Relaxed structures: Sr4In8O15N

A second N atom was put on O sites at different distances from the first, in N-doped SrIn2O4. All runs used one cell of 28 atoms, in which the atoms and the lattice relaxed.

Sr4In8O15N (Pm), spin-polarized, relaxed in r2SCAN:
{"group": "Pm", "cell": {"a": 6.691, "b": 6.721, "c": 9.504, "beta": 90.47}, "sites": [["In", "1a", 0.2574, 0, 0.8725], ["In", "1a", 0.7542, 0, 0.8737], ["In", "1b", 0.2469, 0.5, 0.377], ["In", "1b", 0.7471, 0.5, 0.3757], ["In", "2c", 0.5022, 0.2503, 0.6245], ["In", "2c", 0.998, 0.2533, 0.1274], ["N", "1a", 0.2082, 0, 0.1034], ["O", "1a", 0.2882, 0, 0.6434], ["O", "1a", 0.7159, 0, 0.6416], ["O", "1a", 0.7837, 0, 0.1059], ["O", "1b", 0.2127, 0.5, 0.1466], ["O", "1b", 0.2865, 0.5, 0.6075], ["O", "1b", 0.7143, 0.5, 0.606], ["O", "1b", 0.783, 0.5, 0.1428], ["O", "2c", 0.0029, 0.2136, 0.8933], ["O", "2c", 0.4975, 0.2852, 0.3931], ["O", "2c", 0.5068, 0.216, 0.8542], ["O", "2c", 0.9952, 0.2878, 0.3595], ["Sr", "1a", 0.0012, 0, 0.4996], ["Sr", "1a", 0.5014, 0, 0.2505], ["Sr", "1b", 0.0001, 0.5, 0.7505], ["Sr", "1b", 0.4942, 0.5, 0.9992]]}

Sr4In8O15N (Pm), spin-polarized, relaxed in PBEsol:
{"group": "Pm", "cell": {"a": 6.681, "b": 6.709, "c": 9.478, "beta": 90.41}, "sites": [["In", "1a", 0.2563, 0, 0.8729], ["In", "1a", 0.7528, 0, 0.8741], ["In", "1b", 0.2482, 0.5, 0.3766], ["In", "1b", 0.7484, 0.5, 0.3761], ["In", "2c", 0.5022, 0.2503, 0.6245], ["In", "2c", 0.9989, 0.2528, 0.1276], ["N", "1a", 0.2065, 0, 0.1028], ["O", "1a", 0.2866, 0, 0.643], ["O", "1a", 0.7163, 0, 0.6414], ["O", "1a", 0.7814, 0, 0.1069], ["O", "1b", 0.2151, 0.5, 0.1456], ["O", "1b", 0.2862, 0.5, 0.6078], ["O", "1b", 0.7156, 0.5, 0.6071], ["O", "1b", 0.7841, 0.5, 0.1425], ["O", "2c", 0.0011, 0.2148, 0.8923], ["O", "2c", 0.4988, 0.284, 0.3923], ["O", "2c", 0.5056, 0.217, 0.855], ["O", "2c", 0.9966, 0.2869, 0.3604], ["Sr", "1a", 0.0004, 0, 0.4997], ["Sr", "1a", 0.4982, 0, 0.2495], ["Sr", "1b", 0.001, 0.5, 0.7502], ["Sr", "1b", 0.4965, 0.5, 0.9995]]}

Sr4In8O15N (Pm), spin-polarized, relaxed in HSE06:
{"group": "Pm", "cell": {"a": 6.682, "b": 6.713, "c": 9.475, "beta": 90.44}, "sites": [["In", "1a", 0.2568, 0, 0.8722], ["In", "1a", 0.754, 0, 0.8738], ["In", "1b", 0.2474, 0.5, 0.3769], ["In", "1b", 0.7475, 0.5, 0.376], ["In", "2c", 0.5022, 0.2503, 0.6246], ["In", "2c", 0.9979, 0.2536, 0.1274], ["N", "1a", 0.2073, 0, 0.1037], ["O", "1a", 0.2881, 0, 0.6429], ["O", "1a", 0.7155, 0, 0.6414], ["O", "1a", 0.7842, 0, 0.1063], ["O", "1b", 0.2128, 0.5, 0.1463], ["O", "1b", 0.287, 0.5, 0.6075], ["O", "1b", 0.714, 0.5, 0.6065], ["O", "1b", 0.7833, 0.5, 0.1428], ["O", "2c", 0.0024, 0.2134, 0.8932], ["O", "2c", 0.498, 0.2854, 0.3929], ["O", "2c", 0.5061, 0.2154, 0.8544], ["O", "2c", 0.9956, 0.2882, 0.3596], ["Sr", "1a", 0.0009, 0, 0.4993], ["Sr", "1a", 0.5018, 0, 0.2506], ["Sr", "1b", 0.0004, 0.5, 0.7505], ["Sr", "1b", 0.4947, 0.5, 0.999]]}

Sr2In4O7N (P1), close pair, spin-polarized, relaxed in r2SCAN:
28
Lattice="-4.7626 -4.7492 0.0183 -4.7604 4.747 -0.0232 -0.0051 0.0414 -9.51" pbc="T T T"
N -0.997 1.018 -8.522
O -3.749 3.753 -8.516
In -8.325 1.214 -8.29
In -5.995 3.548 -8.305
O -3.432 -1.344 -8.094
O -6.138 1.344 -8.139
Sr -7.153 -2.33 -7.12
O -8.137 1.362 -6.082
O -6.126 3.376 -6.112
In -3.569 -1.181 -5.917
In -5.947 1.191 -5.94
O -5.77 -1.005 -5.767
O -3.734 1.033 -5.786
Sr -0.018 0.019 -4.757
O -3.736 -0.991 -3.727
O -5.77 1.046 -3.748
In -5.949 -1.151 -3.575
In -3.569 1.223 -3.595
O -6.126 -3.337 -3.407
O -8.138 -1.322 -3.436
Sr -2.396 -2.378 -2.373
O -6.143 -1.307 -1.378
O -3.431 1.382 -1.418
In -8.331 -1.177 -1.225
In -1.236 1.236 -1.234
O -3.753 -3.707 -0.987
N -0.998 -0.981 -0.994
Sr -4.723 -0.007 -0.005

Sr2In4O7N (P1), close pair, spin-polarized, relaxed in PBEsol:
28
Lattice="-4.706 -4.7382 0.0248 -4.7057 4.7379 -0.0245 0.0002 0.0488 -9.5678" pbc="T T T"
N -1.039 0.998 -8.617
O -8.34 -1.008 -8.547
In -8.236 1.194 -8.367
In -5.899 3.543 -8.355
O -6.042 1.36 -8.186
O -3.421 -1.348 -8.134
Sr -2.357 2.401 -7.166
O -6.033 3.391 -6.168
O -8.065 1.359 -6.142
In -3.534 -1.175 -5.96
In -5.882 1.192 -5.978
O -5.726 -1 -5.784
O -3.683 1.037 -5.804
Sr -0.005 0.025 -4.784
O -3.683 -0.988 -3.763
O -5.726 1.049 -3.784
In -5.882 -1.143 -3.589
In -3.534 1.223 -3.608
O -6.033 -3.342 -3.4
O -8.065 -1.31 -3.425
Sr -2.358 -2.353 -2.401
O -6.042 -1.312 -1.381
O -3.421 1.397 -1.433
In -5.899 -3.495 -1.212
In -8.236 -1.146 -1.201
N -1.039 -0.95 -0.951
O -8.341 1.056 -1.02
Sr -4.653 0 0

Sr2In4O7N (P1), close pair, spin-polarized, relaxed in HSE06:
28
Lattice="-4.7411 -4.7421 -0.0054 -4.7265 4.7271 -0.059 -0.0645 0.0532 -9.5434" pbc="T T T"
N -1.071 0.996 -8.629
O -8.459 -0.975 -8.549
In -8.27 1.193 -8.363
In -5.96 3.507 -8.395
O -6.088 1.326 -8.199
O -3.453 -1.361 -8.123
Sr -7.132 -2.31 -7.167
O -8.126 1.351 -6.171
O -6.11 3.372 -6.202
In -3.578 -1.169 -5.958
In -5.931 1.193 -5.998
O -5.772 -0.991 -5.808
O -3.728 1.041 -5.818
Sr -0.048 0.013 -4.784
O -3.75 -0.978 -3.774
O -5.775 1.056 -3.812
In -5.955 -1.137 -3.62
In -3.585 1.231 -3.626
O -6.117 -3.327 -3.46
O -8.136 -1.309 -3.476
Sr -2.445 -2.37 -2.398
O -3.453 1.383 -1.453
O -6.143 -1.308 -1.434
In -1.262 1.223 -1.28
In -3.586 3.576 -1.244
N -1.052 -0.985 -1.002
O -3.759 -3.655 -0.94
Sr -4.673 -0.078 -0.053

Sr2In4O7N (P1), far pair, spin-polarized, relaxed in r2SCAN:
28
Lattice="-4.7427 -4.7586 0.0265 -4.7411 4.7569 -0.0301 -0.0036 0.0565 -9.5352" pbc="T T T"
Sr -4.722 0.08 -9.535
O -1.034 1.056 -8.532
O -3.742 3.788 -8.533
In -3.589 -3.527 -8.318
In -1.229 -1.16 -8.317
O -6.127 1.382 -8.158
O -3.438 -1.328 -8.148
Sr -2.378 2.423 -7.164
O -3.438 -3.346 -6.128
O -1.385 -1.299 -6.15
In -3.587 -1.146 -5.959
In -5.971 1.245 -5.992
O -5.774 -0.969 -5.771
O -3.744 1.055 -5.798
Sr -4.718 4.756 -4.802
O -3.701 -1.003 -3.751
N -5.725 1.018 -3.793
In -5.924 -1.186 -3.556
In -3.52 1.227 -3.578
O -6.073 -3.362 -3.412
O -8.099 -1.342 -3.392
Sr -2.382 -2.364 -2.371
O -3.357 1.367 -1.38
O -6.073 -1.372 -1.334
In -5.924 -3.549 -1.187
In -8.264 -1.201 -1.192
O -8.441 1.03 -1.021
N -5.725 3.766 -1.01

Sr2In4O7N (P1), far pair, spin-polarized, relaxed in PBEsol:
28
Lattice="-4.7239 -4.7489 0.026 -4.7238 4.7488 -0.0266 -0.0005 0.0525 -9.5191" pbc="T T T"
Sr -4.705 0.062 -9.518
O -8.433 -0.966 -8.484
O -1.03 1.061 -8.511
In -3.563 -3.518 -8.309
In -1.214 -1.16 -8.306
O -3.422 -1.322 -8.134
O -6.081 1.373 -8.141
Sr -2.371 2.414 -7.152
O -3.422 -3.349 -6.118
O -1.357 -1.294 -6.138
In -5.938 1.239 -5.973
In -3.562 -1.152 -5.944
O -5.753 -0.983 -5.768
O -3.709 1.044 -5.795
Sr -9.428 0.016 -4.762
N -5.713 1.003 -3.791
O -3.677 -1.025 -3.736
In -3.524 1.216 -3.57
In -5.908 -1.181 -3.548
O -6.061 -3.357 -3.408
O -8.093 -1.337 -3.392
Sr -7.057 2.388 -2.393
O -3.369 1.363 -1.368
O -6.061 -1.366 -1.326
In -5.908 -3.542 -1.186
In -8.248 -1.19 -1.19
N -0.99 -0.977 -0.969
O -8.4 1.051 -1.024
